Relaxed structures: BaHfAs2

In BaHfAs2, every As atom was replaced by P, Sb or Bi. Each began in the structure of BaHfAs2, and the atoms and the lattice relaxed within its symmetry.

BaHfAs2 (R-3m), relaxed in LDA (GPAW):
{"group": "R-3m", "cell": {"a": 3.986, "c": 21.815}, "sites": [["As", "6c", 0, 0, 0.2327], ["Ba", "3a", 0, 0, 0], ["Hf", "3b", 0, 0, 0.5]]}

BaHfAs2 (R-3m), relaxed in HSE06 (our DFT code):
{"group": "R-3m", "cell": {"a": 4.081, "c": 22.097}, "sites": [["As", "6c", 0, 0, 0.2327], ["Ba", "3a", 0, 0, 0], ["Hf", "3b", 0, 0, 0.5]]}

BaHfAs2 (R-3m), relaxed in rev-vdW-DF2 (CP2K):
{"group": "R-3m", "cell": {"a": 4.099, "c": 22.156}, "sites": [["As", "6c", 0, 0, 0.2323], ["Ba", "3a", 0, 0, 0], ["Hf", "3b", 0, 0, 0.5]]}

BaHfSb2 (R-3m), relaxed in LDA (GPAW):
{"group": "R-3m", "cell": {"a": 4.239, "c": 23.124}, "sites": [["Ba", "3a", 0, 0, 0], ["Hf", "3b", 0, 0, 0.5], ["Sb", "6c", 0, 0, 0.2334]]}

BaHfSb2 (R-3m), relaxed in HSE06 (our DFT code):
{"group": "R-3m", "cell": {"a": 4.355, "c": 23.482}, "sites": [["Ba", "3a", 0, 0, 0], ["Hf", "3b", 0, 0, 0.5], ["Sb", "6c", 0, 0, 0.2333]]}

BaHfBi2 (R-3m), relaxed in PBEsol (our DFT code):
{"group": "R-3m", "cell": {"a": 4.376, "c": 23.747}, "sites": [["Ba", "3a", 0, 0, 0], ["Bi", "6c", 0, 0, 0.2345], ["Hf", "3b", 0, 0, 0.5]]}

BaHfBi2 (R-3m), relaxed in LDA (GPAW):
{"group": "R-3m", "cell": {"a": 4.334, "c": 23.543}, "sites": [["Ba", "3a", 0, 0, 0], ["Bi", "6c", 0, 0, 0.2342], ["Hf", "3b", 0, 0, 0.5]]}

BaHfBi2 (R-3m), relaxed in HSE06 (our DFT code):
{"group": "R-3m", "cell": {"a": 4.445, "c": 23.881}, "sites": [["Ba", "3a", 0, 0, 0], ["Bi", "6c", 0, 0, 0.234], ["Hf", "3b", 0, 0, 0.5]]}

BaHfBi2 (R-3m), relaxed in rev-vdW-DF2 (CP2K):
{"group": "R-3m", "cell": {"a": 4.485, "c": 24.097}, "sites": [["Ba", "3a", 0, 0, 0], ["Bi", "6c", 0, 0, 0.2338], ["Hf", "3b", 0, 0, 0.5]]}

BaHfSb2 (R-3m), held on the lattice of BaHfAs2, relaxed in LDA (GPAW):
{"group": "R-3m", "cell": {"a": 3.986, "c": 21.815}, "sites": [["Ba", "3a", 0, 0, 0], ["Hf", "3b", 0, 0, 0.5], ["Sb", "6c", 0, 0, 0.2361]]}

BaHfSb2 (R-3m), held on the lattice of BaHfAs2, relaxed in HSE06 (our DFT code):
{"group": "R-3m", "cell": {"a": 4.081, "c": 22.097}, "sites": [["Ba", "3a", 0, 0, 0], ["Hf", "3b", 0, 0, 0.5], ["Sb", "6c", 0, 0, 0.2362]]}
